Relaxed structures: Ta2W4Mo

In Ta2W4Mo, every Mo atom was replaced by Ti, Nb or Ru. Each began in the structure of Ta2W4Mo, and the atoms and the lattice relaxed within its symmetry.

Ta2W4Mo (R-3m), relaxed in SOGGA (VASP):
{"group": "R-3m", "cell": {"a": 4.485, "c": 19.329}, "sites": [["Mo", "3a", 0, 0, 0], ["Ta", "6c", 0, 0, 0.2862], ["W", "6c", 0, 0, 0.1415], ["W", "6c", 0, 0, 0.431]]}

Ta2W4Mo (R-3m), relaxed in r2SCAN+SOC (our DFT code):
{"group": "R-3m", "cell": {"a": 4.509, "c": 19.514}, "sites": [["Mo", "3a", 0, 0, 0], ["Ta", "6c", 0, 0, 0.2864], ["W", "6c", 0, 0, 0.1414], ["W", "6c", 0, 0, 0.4314]]}

Ta2W4Ti (R-3m), relaxed in PBEsol (our DFT code):
{"group": "R-3m", "cell": {"a": 4.522, "c": 19.147}, "sites": [["Ta", "6c", 0, 0, 0.2854], ["Ti", "3a", 0, 0, 0], ["W", "6c", 0, 0, 0.1427], ["W", "6c", 0, 0, 0.4296]]}

Ta2W4Ti (R-3m), relaxed in SOGGA (VASP):
{"group": "R-3m", "cell": {"a": 4.513, "c": 19.152}, "sites": [["Ta", "6c", 0, 0, 0.2855], ["Ti", "3a", 0, 0, 0], ["W", "6c", 0, 0, 0.1428], ["W", "6c", 0, 0, 0.4297]]}

Ta2W4Ti (R-3m), relaxed in r2SCAN+SOC (our DFT code):
{"group": "R-3m", "cell": {"a": 4.554, "c": 19.228}, "sites": [["Ta", "6c", 0, 0, 0.2857], ["Ti", "3a", 0, 0, 0], ["W", "6c", 0, 0, 0.1429], ["W", "6c", 0, 0, 0.4298]]}

Ta2W4Nb (R-3m), relaxed in PBEsol (our DFT code):
{"group": "R-3m", "cell": {"a": 4.516, "c": 19.448}, "sites": [["Nb", "3a", 0, 0, 0], ["Ta", "6c", 0, 0, 0.2851], ["W", "6c", 0, 0, 0.1425], ["W", "6c", 0, 0, 0.4313]]}

Ta2W4Nb (R-3m), relaxed in SOGGA (VASP):
{"group": "R-3m", "cell": {"a": 4.51, "c": 19.417}, "sites": [["Nb", "3a", 0, 0, 0], ["Ta", "6c", 0, 0, 0.2851], ["W", "6c", 0, 0, 0.1425], ["W", "6c", 0, 0, 0.4312]]}

Ta2W4Nb (R-3m), relaxed in r2SCAN+SOC (our DFT code):
{"group": "R-3m", "cell": {"a": 4.542, "c": 19.562}, "sites": [["Nb", "3a", 0, 0, 0], ["Ta", "6c", 0, 0, 0.2851], ["W", "6c", 0, 0, 0.1425], ["W", "6c", 0, 0, 0.4316]]}

Ta2W4Ru (R-3m), relaxed in PBEsol (our DFT code):
{"group": "R-3m", "cell": {"a": 4.471, "c": 19.254}, "sites": [["Ru", "3a", 0, 0, 0], ["Ta", "6c", 0, 0, 0.2858], ["W", "6c", 0, 0, 0.1427], ["W", "6c", 0, 0, 0.4296]]}

Ta2W4Ru (R-3m), relaxed in SOGGA (VASP):
{"group": "R-3m", "cell": {"a": 4.465, "c": 19.223}, "sites": [["Ru", "3a", 0, 0, 0], ["Ta", "6c", 0, 0, 0.2858], ["W", "6c", 0, 0, 0.1426], ["W", "6c", 0, 0, 0.4296]]}

Ta2W4Ru (R-3m), relaxed in r2SCAN+SOC (our DFT code):
{"group": "R-3m", "cell": {"a": 4.492, "c": 19.372}, "sites": [["Ru", "3a", 0, 0, 0], ["Ta", "6c", 0, 0, 0.2859], ["W", "6c", 0, 0, 0.1427], ["W", "6c", 0, 0, 0.4298]]}
